Relaxed structures: AuNi5Se8

One point defect at a time was put into AuNi5Se8: Ni vacancy (4-fold site); Se vacancy (next to 1 Au and 3 Ni); Se vacancy (next to 4 Ni). The perfect cell has 28 atoms. Its lattice was held, and the atoms relaxed.

AuNi5Se8 (F-43m), relaxed in r2SCAN:
{"group": "F-43m", "cell": {"a": 10.127}, "sites": [["Au", "4c", 0.25, 0.25, 0.25], ["Ni", "4a", 0, 0, 0], ["Ni", "16e", 0.1261, 0.1261, 0.6261], ["Se", "16e", 0.1086, 0.1086, 0.3914], ["Se", "16e", 0.1337, 0.1337, 0.8663]]}

AuNi5Se8 (F-43m), relaxed in PBEsol:
{"group": "F-43m", "cell": {"a": 10.033}, "sites": [["Au", "4c", 0.25, 0.25, 0.25], ["Ni", "4a", 0, 0, 0], ["Ni", "16e", 0.1264, 0.1264, 0.6264], ["Se", "16e", 0.1082, 0.1082, 0.3918], ["Se", "16e", 0.134, 0.134, 0.866]]}

A neutral Ni vacancy (4-fold site) in AuNi5Se8 (F-43m), 28-atom cell, relaxed in r2SCAN:
{"group": "P-4m2", "cell": {"a": 7.161, "c": 10.127}, "sites": [["Au", "2g", 0, 0.5, 0.7492], ["Ni", "1c", 0.5, 0.5, 0.5], ["Ni", "4j", 0, 0.2566, 0.3774], ["Ni", "4k", 0.2478, 0.5, 0.131], ["Se", "4j", 0, 0.2159, 0.61], ["Se", "4j", 0, 0.2793, 0.1425], ["Se", "4k", 0.2345, 0.5, 0.3709], ["Se", "4k", 0.2823, 0.5, 0.8922]]}

A neutral Ni vacancy (4-fold site) in AuNi5Se8 (F-43m), 28-atom cell, relaxed in PBEsol:
{"group": "P-4m2", "cell": {"a": 7.094, "c": 10.033}, "sites": [["Au", "2g", 0, 0.5, 0.7495], ["Ni", "1c", 0.5, 0.5, 0.5], ["Ni", "4j", 0, 0.2573, 0.3769], ["Ni", "4k", 0.248, 0.5, 0.1309], ["Se", "4j", 0, 0.2149, 0.6097], ["Se", "4j", 0, 0.2791, 0.1421], ["Se", "4k", 0.2341, 0.5, 0.3701], ["Se", "4k", 0.2832, 0.5, 0.8929]]}

A neutral Se vacancy (next to 1 Au and 3 Ni) in AuNi5Se8 (F-43m), 28-atom cell, relaxed in r2SCAN:
27
Lattice="-5.0633 0 5.0633 -5.0633 0 -5.0633 0 -10.1266 0" pbc="T T T"
Ni -5.036 -10.103 -5.036
Se -4.068 -6.151 -4.068
Ni -3.856 -3.806 -3.856
Se -6.4 -8.727 -3.692
Ni -6.365 -6.342 -3.669
Se -3.704 -1.371 -3.704
Au -2.693 -7.654 -2.693
Au -7.569 -2.583 -2.506
Se -3.695 -3.732 -1.397
Se -8.755 -8.727 -1.337
Se -6.318 -6.406 -1.255
Ni -8.732 -6.342 -1.302
Ni -1.319 -3.696 -1.319
Ni -3.759 -1.284 -1.269
Se -1.335 -1.263 -1.335
Ni -6.306 -8.822 -1.243
Se -3.915 -9.006 -1.057
Se -6.15 -1.107 -1.087
Ni -5.032 -5.021 0.031
Se -1.17 -4.047 0.993
Se -6.12 -9.006 1.149
Se -3.944 -1.125 1.119
Ni -3.757 -8.863 1.307
Ni -6.333 -1.284 1.304
Se -3.69 -6.428 1.374
Se -6.46 -3.732 1.368
Se -4.071 -4.047 3.893

A neutral Se vacancy (next to 1 Au and 3 Ni) in AuNi5Se8 (F-43m), 28-atom cell, relaxed in PBEsol:
27
Lattice="-5.0165 0 5.0165 -5.0165 0 -5.0165 0 -10.0331 0" pbc="T T T"
Ni -4.981 -10.005 -4.981
Se -4.035 -6.092 -4.035
Ni -3.819 -3.765 -3.819
Se -6.346 -8.648 -3.656
Se -3.665 -1.366 -3.665
Ni -6.313 -6.284 -3.626
Au -2.654 -7.566 -2.654
Au -7.496 -2.56 -2.48
Se -3.661 -3.694 -1.391
Se -8.673 -8.648 -1.329
Ni -8.643 -6.284 -1.296
Ni -1.307 -3.649 -1.307
Ni -3.719 -1.279 -1.26
Se -1.321 -1.249 -1.321
Ni -6.254 -8.74 -1.237
Se -6.263 -6.349 -1.246
Se -6.087 -1.092 -1.07
Se -3.883 -8.932 -1.048
Ni -4.984 -4.965 0.033
Se -1.158 -4.011 0.98
Se -6.065 -8.932 1.134
Se -3.912 -1.116 1.105
Ni -3.725 -8.79 1.292
Ni -6.276 -1.279 1.298
Se -3.661 -6.374 1.355
Se -6.408 -3.694 1.355
Se -4.037 -4.011 3.858

A neutral Se vacancy (next to 4 Ni) in AuNi5Se8 (F-43m), 28-atom cell, relaxed in r2SCAN:
27
Lattice="-5.0633 0 5.0633 -5.0633 0 -5.0633 0 -10.1266 0" pbc="T T T"
Ni -4.489 -9.592 -4.489
Se -4.028 -6.112 -4.028
Ni -3.816 -3.755 -3.816
Se -6.369 -8.708 -3.633
Se -3.574 -1.33 -3.574
Au -2.713 -7.711 -2.713
Se -6.437 -6.391 -1.374
Ni -1.371 -3.975 -1.371
Se -3.721 -3.7 -1.384
Se -8.697 -8.708 -1.305
Ni -6.3 -8.839 -1.236
Se -1.182 -6.335 -1.182
Ni -3.913 -1.35 -1.241
Se -6.254 -1.098 -1.191
Se -3.903 -9.128 -1.042
Ni -5.091 -5.062 -0.028
Se -1.142 -3.923 0.974
Se -3.955 -1.131 1.109
Se -6.106 -9.128 1.161
Ni -1.331 -6.31 1.23
Ni -6.305 -1.35 1.151
Ni -3.747 -8.86 1.316
Se -3.745 -6.418 1.318
Se -6.447 -3.7 1.342
Au -2.543 -2.634 2.52
Ni -3.833 -6.31 3.733
Se -4.089 -3.923 3.922

A neutral Se vacancy (next to 4 Ni) in AuNi5Se8 (F-43m), 28-atom cell, relaxed in PBEsol:
27
Lattice="-5.0165 0 5.0165 -5.0165 0 -5.0165 0 -10.0331 0" pbc="T T T"
Ni -4.316 -9.378 -4.316
Se -4.023 -6.047 -4.023
Ni -3.798 -3.715 -3.798
Se -6.294 -8.609 -3.575
Se -3.519 -1.313 -3.519
Au -2.726 -7.667 -2.726
Au -7.518 -2.611 -2.501
Se -6.403 -6.339 -1.386
Ni -1.39 -3.95 -1.39
Se -3.712 -3.682 -1.391
Se -8.592 -8.609 -1.278
Ni -6.226 -8.753 -1.209
Se -1.204 -6.288 -1.204
Ni -3.853 -1.362 -1.214
Se -6.172 -1.09 -1.156
Se -3.858 -9.06 -1.012
Ni -5.068 -5.024 -0.052
Se -1.147 -3.891 0.938
Se -3.902 -1.122 1.114
Se -6.028 -9.06 1.159
Ni -1.351 -6.245 1.197
Ni -6.23 -1.362 1.164
Ni -3.689 -8.775 1.328
Se -3.73 -6.363 1.287
Se -6.407 -3.682 1.304
Ni -3.819 -6.245 3.666
Se -4.078 -3.891 3.87
